Relaxed structures: YSO

Films of YSO with (110) faces were cut to different thicknesses. Each has the bulk's composition, and bare surfaces. Indices refer to the conventional cell of the ordered crystal (Cmce). The in-plane lattice was held at the bulk's, and all atoms relaxed.

The (110) surface of YSO (Cmce), 5.1 Å film, relaxed in HSE06:
12
Lattice="5.6407 0 0 0 6.8197 0 0 0 17.2237" pbc="T T F"
S 1.761 4.801 6.34
Y 0.129 2.619 6.965
O 4.448 1.113 7.431
O 1.477 1.206 7.426
S 3.305 4.254 7.664
Y 0.161 6.411 8.251
Y 2.982 1.383 8.972
S 0.485 3.54 9.559
O 4.298 6.588 9.798
O 1.627 6.681 9.793
Y 2.949 5.175 10.259
S 4.581 2.993 10.883

The (110) surface of YSO (Cmce), 5.1 Å film, relaxed in PBEsol:
12
Lattice="5.5986 0 0 0 6.7694 0 0 0 17.2237" pbc="T T F"
S 1.764 4.767 6.368
Y 0.12 2.595 6.954
O 4.393 1.089 7.423
O 1.468 1.179 7.41
S 3.301 4.217 7.712
Y 0.151 6.344 8.247
Y 2.95 1.392 8.977
S 0.502 3.519 9.512
O 1.594 6.647 9.8
O 4.267 6.557 9.813
Y 2.919 5.141 10.27
S 4.564 2.969 10.855

The (110) surface of YSO (Cmce), 5.1 Å film, relaxed in r2SCAN:
12
Lattice="5.6594 0 0 0 6.8234 0 0 0 17.2237" pbc="T T F"
S 1.772 4.807 6.342
Y 0.125 2.619 6.952
O 4.456 1.106 7.425
O 1.483 1.204 7.415
S 3.325 4.261 7.671
Y 0.159 6.406 8.251
Y 2.988 1.392 8.973
S 0.495 3.537 9.553
O 4.312 6.594 9.809
O 1.626 6.691 9.799
Y 2.955 5.179 10.272
S 4.601 2.991 10.882

The (110) surface of YSO (Cmce), 7.7 Å film, relaxed in HSE06:
18
Lattice="5.6407 0 0 0 6.8197 0 0 0 19.7751" pbc="T T F"
S 1.829 4.712 6.26
Y 0.08 2.567 6.85
O 1.399 1.108 7.366
O 4.385 1.087 7.442
S 3.385 4.284 7.631
Y 0.064 6.352 8.175
Y 2.861 1.393 8.94
S 0.797 3.619 9.289
O 4.234 6.662 9.901
O 1.407 6.782 9.874
S 4.844 3.005 10.487
Y 2.78 5.231 10.835
Y 5.577 0.272 11.6
S 2.255 2.34 12.145
O 1.256 5.537 12.334
O 4.242 5.516 12.409
Y 5.56 4.058 12.925
S 3.811 1.912 13.516

The (110) surface of YSO (Cmce), 7.7 Å film, relaxed in PBEsol:
18
Lattice="5.5986 0 0 0 6.7694 0 0 0 19.7751" pbc="T T F"
S 1.812 4.699 6.291
Y 0.081 2.562 6.896
O 1.399 1.095 7.37
O 4.342 1.069 7.445
S 3.31 4.242 7.729
Y 0.07 6.292 8.181
Y 2.841 1.394 8.962
S 0.84 3.578 9.313
O 4.208 6.611 9.9
O 1.39 6.734 9.875
S 4.758 2.998 10.462
Y 2.757 5.181 10.813
Y 5.528 0.284 11.594
S 2.289 2.334 12.046
O 1.256 5.507 12.33
O 4.2 5.481 12.405
Y 5.517 4.013 12.879
S 3.787 1.876 13.484

The (110) surface of YSO (Cmce), 7.7 Å film, relaxed in r2SCAN:
18
Lattice="5.6594 0 0 0 6.8234 0 0 0 19.7751" pbc="T T F"
S 1.835 4.73 6.253
Y 0.082 2.576 6.843
O 1.409 1.114 7.357
O 4.398 1.09 7.437
S 3.395 4.302 7.636
Y 0.067 6.353 8.17
Y 2.871 1.401 8.944
S 0.804 3.622 9.289
O 4.249 6.664 9.903
O 1.411 6.788 9.872
S 4.855 3.006 10.487
Y 2.788 5.227 10.831
Y 5.592 0.275 11.605
S 2.264 2.326 12.139
O 1.262 5.538 12.338
O 4.25 5.514 12.418
Y 5.578 4.052 12.932
S 3.825 1.898 13.522

The (110) surface of YSO (Cmce), 10.2 Å film, relaxed in HSE06:
24
Lattice="5.6407 0 0 0 6.8197 0 0 0 22.3265" pbc="T T F"
S 1.83 4.72 6.257
Y 0.073 2.57 6.833
O 1.404 1.126 7.373
O 4.385 1.082 7.43
S 3.408 4.303 7.607
Y 0.081 6.352 8.151
Y 2.881 1.404 8.936
S 0.71 3.67 9.231
O 1.459 6.724 9.853
O 4.281 6.656 9.909
S 4.838 3.027 10.504
Y 2.854 5.191 10.74
Y 0.033 0.264 11.587
S 2.017 2.428 11.823
O 1.46 5.619 12.417
O 4.279 5.551 12.474
S 3.531 1.785 13.095
Y 0.06 4.051 13.391
Y 2.902 5.923 14.176
S 0.587 1.152 14.719
O 1.565 4.373 14.897
O 4.225 4.329 14.953
Y 2.893 2.885 15.494
S 4.651 0.736 16.069

The (110) surface of YSO (Cmce), 10.2 Å film, relaxed in PBEsol:
24
Lattice="5.5986 0 0 0 6.7694 0 0 0 22.3265" pbc="T T F"
S 1.836 4.696 6.349
Y 0.062 2.562 6.863
O 1.397 1.122 7.388
O 4.331 1.07 7.443
S 3.403 4.265 7.72
Y 0.075 6.302 8.177
Y 2.854 1.417 8.971
S 0.714 3.642 9.243
O 4.246 6.623 9.923
O 1.444 6.681 9.865
S 4.799 2.994 10.542
Y 2.831 5.139 10.729
Y 0.032 0.276 11.598
S 2 2.421 11.785
O 1.446 5.561 12.404
O 4.243 5.503 12.462
S 3.513 1.773 13.083
Y 0.055 3.998 13.355
Y 2.875 5.882 14.15
S 0.604 1.15 14.607
O 1.532 4.345 14.884
O 4.197 4.293 14.938
Y 2.861 2.853 15.464
S 4.635 0.719 15.978

The (110) surface of YSO (Cmce), 10.2 Å film, relaxed in r2SCAN:
24
Lattice="5.6594 0 0 0 6.8234 0 0 0 22.3265" pbc="T T F"
S 1.838 4.74 6.254
Y 0.072 2.583 6.82
O 1.412 1.137 7.362
O 4.395 1.091 7.423
S 3.424 4.324 7.61
Y 0.081 6.359 8.145
Y 2.889 1.417 8.938
S 0.714 3.678 9.225
O 1.462 6.735 9.85
O 4.293 6.665 9.91
S 4.856 3.031 10.505
Y 2.861 5.191 10.733
Y 0.031 0.268 11.593
S 2.026 2.428 11.821
O 1.463 5.616 12.416
O 4.291 5.547 12.477
S 3.544 1.78 13.101
Y 0.059 4.041 13.389
Y 2.91 5.922 14.181
S 0.595 1.134 14.717
O 1.566 4.367 14.904
O 4.242 4.322 14.965
Y 2.902 2.875 15.507
S 4.667 0.718 16.073
